Relaxed structures from a DFT study of Hf on Ta's site in LiTaO3 (R3c)

They can include metastable forms and reference structures, such as a clean host or a free molecule. Learned potentials proposed many of the starting structures, and made any amorphous part.

A periodic cell (HfLi16O48Ta15, charge +3), relaxed in DD-RSH-CAM:
80
Lattice="5.1374 -8.8982 0 -5.1374 -8.8982 0 -5.1374 -2.9661 -9.201" pbc="T T T"
Li -7.577 -16.399 -9.125
Li -5.095 -11.901 -9.14
Ta -5.023 -6.14 -8.778
Ta -5.143 -14.788 -8.477
Ta -2.606 -10.364 -8.477
Ta -7.652 -10.316 -8.466
O -4.195 -19.266 -7.52
O -3.975 -15.978 -7.477
O -6.719 -15.081 -7.482
O -4.561 -13.228 -7.543
O -1.587 -11.666 -7.529
O -4.204 -10.59 -7.48
O -7.076 -8.754 -7.51
O -1.94 -8.836 -7.536
O -4.122 -7.241 -7.52
O -6.737 -11.615 -7.419
O -4.623 -4.6 -7.293
O -1.366 -14.656 -7.209
Li -5.17 -17.547 -7.015
Li -2.73 -13.181 -7
Li -5.127 -8.878 -6.856
Li -2.468 -4.496 -6.713
O -0.445 -13.992 -6.382
Hf 0.065 -11.564 -6.31
Ta -5.148 -11.854 -6.164
Ta -2.576 -7.449 -6.165
Ta -2.599 -16.355 -6.061
O -3.574 -17.617 -5.151
O -6.128 -13.151 -5.189
O -3.434 -12.163 -5.229
O -3.573 -8.72 -5.186
O -6.062 -7.665 -5.192
O -0.913 -7.669 -5.227
O -3.123 -5.914 -5.191
O -3.52 -3.236 -5.176
O -3.092 -14.755 -5.125
O -5.72 -10.356 -5.149
O -0.728 -10.313 -5.046
Li -0.134 -5.971 -4.685
Li -2.63 -10.427 -4.604
Li -4.978 -6.148 -4.489
Li -2.541 -1.551 -4.494
Ta -5.14 -8.91 -3.859
Ta -0.051 -8.931 -3.865
Ta -2.614 -4.418 -3.879
Ta -2.786 -13.333 -3.719
O -1.601 -18.032 -2.863
O -1.562 -14.55 -2.932
O 0.913 -13.577 -2.917
O -1.97 -11.808 -2.934
O -4.106 -10.181 -2.865
O 1.005 -10.153 -2.867
O -4.541 -7.352 -2.923
O 0.62 -7.331 -2.916
O -1.563 -5.732 -2.88
O -1.983 -2.895 -2.915
O -4.321 -13.457 -2.773
O -1.64 -9.032 -2.8
Li -5.253 -11.729 -2.517
Li -0.018 -11.868 -2.299
Li 2.604 -7.433 -2.258
Li -2.654 -7.304 -2.338
Ta -0.02 -14.819 -1.583
Ta 2.55 -10.382 -1.555
Ta -2.526 -10.283 -1.586
Ta -0.044 -6.07 -1.618
O -1.067 -16.099 -0.66
O -3.503 -6.205 -0.653
O -0.558 -13.307 -0.556
O -3.512 -11.731 -0.587
O 1.575 -11.675 -0.587
O -0.931 -10.613 -0.607
O 1.96 -8.852 -0.595
O -1.02 -7.29 -0.572
O 1.574 -6.141 -0.602
O -0.904 -1.77 -0.61
O -3.223 -8.918 -0.48
O -0.752 -4.492 -0.532
Li -5.23 -8.867 -0.314
Li 2.4 -13.413 -0.122

A periodic cell (HfLi16O48Ta15, charge +2, net moment 1 μB), relaxed in DD-RSH-CAM:
80
Lattice="5.1374 -8.8982 0 -5.1374 -8.8982 0 -5.1374 -2.9661 -9.201" pbc="T T T"
Li -2.71 -16.333 -9.168
Li -5.098 -11.927 -9.153
Li -2.546 -7.434 -9.144
Ta -5.244 -6.214 -8.654
Ta -5.171 -14.822 -8.476
Ta -7.643 -10.363 -8.485
Ta -2.566 -10.367 -8.471
O -4.19 -19.304 -7.573
O -1.667 -15.095 -7.565
O -4.12 -16.074 -7.49
O -6.776 -15.057 -7.498
O -4.542 -13.271 -7.54
O -6.698 -11.651 -7.455
O -1.535 -11.668 -7.533
O -4.176 -10.606 -7.487
O -7.073 -8.845 -7.509
O -1.938 -8.833 -7.522
O -4.149 -7.255 -7.514
O -4.666 -4.595 -7.189
Li -2.63 -13.362 -7.137
Li -5.159 -17.567 -6.948
Li -5.128 -8.922 -6.818
Li -7.497 -13.365 -6.708
Ta -2.561 -16.311 -6.162
Ta -5.093 -11.865 -6.173
Hf 0.104 -11.508 -6.236
Ta -2.58 -7.428 -6.164
O -0.182 -13.662 -6.09
O -3.612 -17.585 -5.214
O -3.051 -14.714 -5.201
O -6.098 -13.157 -5.201
O -3.416 -12.132 -5.217
O -5.702 -10.354 -5.185
O -3.583 -8.701 -5.189
O -6.077 -7.679 -5.201
O -0.947 -7.635 -5.203
O -3.131 -5.881 -5.203
O -3.422 -3.152 -5.171
O -0.761 -10.266 -5.055
Li -0.113 -5.972 -4.67
Li -2.623 -10.386 -4.528
Li -5.008 -6.16 -4.487
Li -2.525 -1.465 -4.521
Ta -5.147 -8.916 -3.867
Ta -0.043 -8.909 -3.854
Ta -2.578 -4.4 -3.873
Ta -2.763 -13.344 -3.748
O -1.533 -14.56 -2.977
O -1.613 -18.044 -2.884
O 0.933 -13.557 -2.93
O -1.975 -11.826 -2.919
O -4.109 -10.19 -2.889
O 1.014 -10.155 -2.881
O -4.543 -7.354 -2.935
O 0.661 -7.322 -2.943
O -1.544 -5.749 -2.917
O -1.938 -2.912 -2.87
O -4.294 -13.49 -2.802
O -1.625 -9.069 -2.803
Li -5.199 -11.758 -2.351
Li -2.634 -7.364 -2.36
Li -2.503 -16.332 -2.281
Li -0.027 -11.849 -2.261
Ta 0.01 -14.804 -1.587
Ta 2.548 -10.388 -1.551
Ta -0.028 -6.088 -1.624
Ta -2.589 -10.355 -1.535
O -1.055 -16.087 -0.67
O -3.492 -6.176 -0.66
O -0.605 -13.298 -0.598
O -3.632 -11.666 -0.551
O 1.532 -11.669 -0.601
O -0.962 -10.619 -0.599
O 1.971 -8.851 -0.591
O -1.01 -7.319 -0.607
O 1.579 -6.151 -0.602
O -0.745 -4.526 -0.615
O -0.94 -1.743 -0.562
O -3.24 -8.898 -0.519
Li -0.091 -17.743 -0.229

A periodic cell (HfLi16O48Ta15, charge +1), relaxed in DD-RSH-CAM:
80
Lattice="5.1374 -8.8982 0 -5.1374 -8.8982 0 -5.1374 -2.9661 -9.201" pbc="T T T"
Li -2.651 -16.313 -9.171
Li -5.097 -11.912 -9.165
Li -2.551 -7.42 -9.153
Ta -5.223 -6.133 -8.573
Ta -5.157 -14.823 -8.469
Ta -7.662 -10.381 -8.482
Ta -2.576 -10.349 -8.488
O -4.197 -19.403 -7.595
O -1.709 -15.157 -7.596
O -1.539 -11.617 -7.582
O -4.149 -16.106 -7.486
O -6.776 -15.043 -7.506
O -4.506 -13.286 -7.534
O -6.684 -11.673 -7.471
O -4.187 -10.599 -7.506
O -7.094 -8.879 -7.491
O -1.94 -8.814 -7.536
O -4.148 -7.268 -7.504
O -4.738 -4.625 -7.158
Li -2.466 -13.348 -7.011
Li -5.162 -17.646 -6.949
Li -5.139 -8.93 -6.829
Li -2.494 -4.475 -6.727
Ta -2.577 -16.317 -6.166
Ta -5.092 -11.88 -6.187
Hf 0.085 -11.616 -6.206
Ta -2.571 -7.419 -6.171
O -0.451 -13.583 -5.98
O -3.613 -17.604 -5.213
O -3.099 -14.746 -5.188
O -6.071 -13.159 -5.188
O -3.391 -12.133 -5.24
O -5.679 -10.358 -5.196
O -3.573 -8.695 -5.19
O -6.089 -7.687 -5.216
O -0.943 -7.639 -5.205
O -3.107 -5.873 -5.206
O -3.374 -3.131 -5.172
O -0.75 -10.283 -5.059
Li -5.043 -6.034 -4.64
Li -0.103 -5.981 -4.63
Li -7.648 -10.356 -4.543
Li -2.616 -10.381 -4.541
Ta -5.137 -8.899 -3.872
Ta -0.037 -8.917 -3.863
Ta -2.572 -4.382 -3.88
Ta -2.756 -13.341 -3.769
O -1.529 -14.554 -2.993
O -1.611 -18.035 -2.899
O 0.946 -13.534 -2.93
O -1.974 -11.826 -2.917
O -4.11 -10.184 -2.893
O 1.015 -10.158 -2.88
O -4.531 -7.343 -2.946
O 0.636 -7.316 -2.937
O -1.543 -5.734 -2.909
O -1.925 -2.906 -2.86
O -4.282 -13.481 -2.822
O -1.624 -9.074 -2.812
Li -2.619 -7.365 -2.354
Li -2.522 -16.314 -2.279
Li -0.058 -2.867 -2.284
Li -0.018 -11.844 -2.245
Ta 0.02 -14.796 -1.604
Ta -0.04 -6.047 -1.606
Ta -2.582 -10.355 -1.545
Ta 2.558 -10.377 -1.55
O -1.054 -16.068 -0.689
O -3.494 -6.17 -0.653
O -0.597 -13.286 -0.616
O 1.539 -11.66 -0.603
O -0.957 -10.613 -0.599
O 1.958 -8.828 -0.62
O -1.008 -7.298 -0.605
O 1.592 -6.126 -0.626
O -0.691 -4.475 -0.601
O -0.947 -1.716 -0.558
O -3.623 -11.64 -0.531
O -3.228 -8.886 -0.549
Li -0.096 -17.714 -0.102

A periodic cell (HfLi16O48Ta15, charge -1), relaxed in DD-RSH-CAM:
80
Lattice="5.1374 -8.8982 0 -5.1374 -8.8982 0 -5.1374 -2.9661 -9.201" pbc="T T T"
Li 0.001 -11.858 -9.152
Li -7.683 -7.412 -9.191
Li -2.571 -7.428 -9.199
Ta -5.136 -14.83 -8.477
Ta -7.703 -10.371 -8.484
Ta -2.579 -10.382 -8.484
Ta -5.129 -5.936 -8.483
O -4.192 -19.448 -7.566
O -1.606 -11.696 -7.564
O -4.471 -4.435 -7.567
O -4.125 -16.121 -7.511
O -6.76 -15.055 -7.514
O -1.62 -15.064 -7.513
O -4.52 -13.303 -7.516
O -6.689 -11.664 -7.511
O -4.204 -10.601 -7.515
O -1.959 -8.85 -7.518
O -7.081 -8.845 -7.52
O -4.123 -7.233 -7.512
Li -2.543 -13.353 -6.877
Li -5.137 -8.895 -6.901
Li -0.013 -8.904 -6.881
Li -2.566 -4.436 -6.868
Ta -2.576 -16.312 -6.173
Ta -5.13 -11.873 -6.175
Hf 0.002 -11.862 -6.191
Ta -2.56 -7.409 -6.173
O -3.57 -17.611 -5.21
O -3.205 -14.805 -5.212
O -6.121 -13.165 -5.21
O -1.058 -13.242 -5.183
O -3.509 -12.08 -5.208
O -5.74 -10.336 -5.212
O -0.661 -10.252 -5.181
O -3.578 -8.699 -5.206
O -6.083 -7.645 -5.207
O -0.945 -7.609 -5.206
O -3.187 -5.887 -5.218
O -3.415 -3.188 -5.174
Li -7.695 -10.383 -4.59
Li -2.563 -10.371 -4.588
Li -5.142 -5.928 -4.616
Li 0.004 -5.927 -4.542
Ta -2.535 -13.351 -3.891
Ta -5.137 -8.898 -3.88
Ta -0.02 -8.922 -3.889
Ta -2.581 -4.416 -3.889
O -1.621 -18.026 -2.913
O -1.566 -14.645 -2.879
O -4.197 -13.581 -2.928
O 0.943 -13.571 -2.907
O -1.951 -11.819 -2.91
O -4.123 -10.186 -2.912
O 1.013 -10.19 -2.904
O -1.627 -9.112 -2.881
O -4.523 -7.373 -2.913
O 0.613 -7.365 -2.926
O -1.549 -5.738 -2.923
O -1.937 -2.924 -2.882
Li 0.001 -11.863 -2.272
Li -2.551 -7.392 -2.275
Li 2.543 -7.41 -2.272
Li 0.017 -2.991 -2.282
Ta 0.003 -14.835 -1.58
Ta -2.57 -10.379 -1.578
Ta 2.575 -10.38 -1.577
Ta 0.001 -5.931 -1.614
O -1.007 -16.117 -0.609
O -0.602 -13.301 -0.611
O -3.577 -11.688 -0.633
O 1.558 -11.666 -0.605
O -0.944 -10.612 -0.606
O -3.179 -8.859 -0.611
O 1.945 -8.844 -0.637
O -1.013 -7.22 -0.629
O -3.498 -6.152 -0.632
O 1.624 -6.161 -0.626
O -0.605 -4.403 -0.632
O -0.947 -1.705 -0.604
Li -0.006 -8.88 -0.007

A periodic cell (HfLi16O48Ta15, net moment 1 μB), relaxed in DD-RSH-CAM:
80
Lattice="5.1374 -8.8982 0 -5.1374 -8.8982 0 -5.1374 -2.9661 -9.201" pbc="T T T"
Li -5.125 -11.885 -9.189
Li -2.58 -7.441 -9.184
Ta -5.158 -14.841 -8.486
Ta -7.679 -10.365 -8.498
Ta -2.581 -10.385 -8.479
Ta -5.116 -5.933 -8.484
O -4.204 -19.39 -7.583
O -4.47 -4.409 -7.579
O -4.108 -16.088 -7.499
O -6.768 -15.062 -7.515
O -1.608 -15.026 -7.499
O -4.55 -13.285 -7.538
O -6.71 -11.651 -7.489
O -1.616 -11.716 -7.535
O -4.204 -10.608 -7.508
O -1.956 -8.854 -7.521
O -7.072 -8.829 -7.532
O -4.121 -7.23 -7.509
Li -2.652 -13.357 -7.068
Li -5.152 -17.722 -6.88
Li -5.121 -8.9 -6.891
Li -2.562 -4.459 -6.867
Hf 0.075 -11.757 -6.295
Ta -2.547 -16.319 -6.186
Ta -5.129 -11.88 -6.168
Ta -2.567 -7.424 -6.174
O -3.566 -17.576 -5.209
O -3.107 -14.744 -5.222
O -6.121 -13.17 -5.201
O -3.481 -12.112 -5.22
O -5.736 -10.345 -5.206
O -0.643 -10.261 -5.181
O -3.574 -8.71 -5.202
O -6.061 -7.658 -5.217
O -0.936 -7.618 -5.22
O -3.172 -5.894 -5.214
O -3.435 -3.189 -5.182
O -0.905 -13.302 -5.106
Li -2.546 -10.39 -4.607
Li -0.035 -5.958 -4.568
Li -2.559 -1.488 -4.565
Li -5.06 -6.048 -4.546
Ta -5.143 -8.923 -3.878
Ta -0.021 -8.914 -3.89
Ta -2.593 -4.42 -3.888
Ta -2.65 -13.367 -3.811
O -1.625 -18.032 -2.915
O 0.91 -13.579 -2.93
O -4.249 -13.536 -2.895
O -1.933 -11.826 -2.947
O -4.118 -10.195 -2.907
O 1.017 -10.175 -2.906
O -1.628 -9.109 -2.885
O -4.546 -7.363 -2.931
O 0.603 -7.332 -2.94
O -1.569 -5.737 -2.902
O -1.956 -2.925 -2.887
O -1.613 -14.634 -2.847
Li 0.002 -11.858 -2.275
Li -2.585 -7.397 -2.314
Li 2.532 -7.426 -2.267
Li -0.036 -2.954 -2.233
Ta -0.007 -14.843 -1.571
Ta -2.57 -10.379 -1.581
Ta 2.566 -10.385 -1.577
Ta -0.029 -5.948 -1.588
O -1.01 -16.129 -0.606
O -0.604 -13.307 -0.602
O -3.576 -11.693 -0.641
O 1.552 -11.667 -0.605
O -0.941 -10.622 -0.622
O -3.172 -8.861 -0.609
O 1.949 -8.846 -0.628
O -1.012 -7.253 -0.612
O -3.492 -6.156 -0.65
O 1.606 -6.171 -0.616
O -0.616 -4.413 -0.608
O -0.942 -1.72 -0.622
Li -5.141 -8.916 -0.045
Li -2.56 -4.432 -0.006
